ZrTi5NbBi (Amm2)

ZrTi5NbBi was derived from Ti6NbBi (Amm2) by replacing 16.7% of the Ti by Zr in an ordered pattern.

r2SCAN: meta-GGA DFT, gave the structure
PBEsol: plane-wave DFT, relaxed for itself
PET-OMat-S: machine-learned potential, relaxed for itself

Computing times, on virtual CPUs of a shared AMD EPYC server
Method | k-points | One run
r2SCAN | 8×7×7 | 1.8 min on 1 CPU
PBEsol | 8×7×7 | 65 s on 1 CPU
r2SCAN+SOC | 8×7×7 | 2.6 min on 2 CPUs
PET-OMat-S | n/a | under 1 s on 1 CPU
One run is the wall time to compute the 8-atom cell from scratch, at fixed geometry with those k-points, plus any analysis of its bands, orbitals and charges, which differs between methods.

A machine-learned potential finds that this structure, once disturbed, distorts and gains at least 16 meV per atom. The density of states is a broadened average over interpolated bands, and can be 20% or more from the value at the Fermi level itself.

The crystal is orthorhombic (Amm2). Its primitive cell in JSON:
{"lattice_angstrom": [[4.5519, 0.0, 0.0], [0.0, 3.4581, 4.7698], [0.0, -3.4581, 4.7698]], "species": ["Zr", "Ti", "Ti", "Ti", "Ti", "Ti", "Nb", "Bi"], "fractional": [[0.0, 0.0095, 0.0095], [0.5, 0.7916, 0.7916], [0.0, 0.541, 0.9776], [0.0, 0.9776, 0.541], [0.5, 0.2996, 0.7552], [0.5, 0.7552, 0.2996], [0.0, 0.5186, 0.5186], [0.5, 0.2684, 0.2684]]}

At 0 K, PBEsol finds no imaginary vibration at the zone centre, though PET-OMat-S finds it unstable, with imaginary vibration in a supercell of 64 atoms (down to 42i cm⁻¹).

Property | r2SCAN | PBEsol | PET-OMat-S
Formation energy (eV/atom) | −0.050 | −0.063 | −0.032
Volume per atom (Å³) | 18.77 | 18.16 | 18.96
Bulk modulus (GPa) | 110 | 113 | 102
Density of states within 0.4 eV of E_F (states/eV per atom) | 1.12 | 1.22 | n/a
Shear modulus (GPa) | 40 | 40 | 32
Debye temperature from elasticity (K) | 302 | 298 | 271

It has no band gap in r2SCAN, and the states at the Fermi level are mainly Ti d.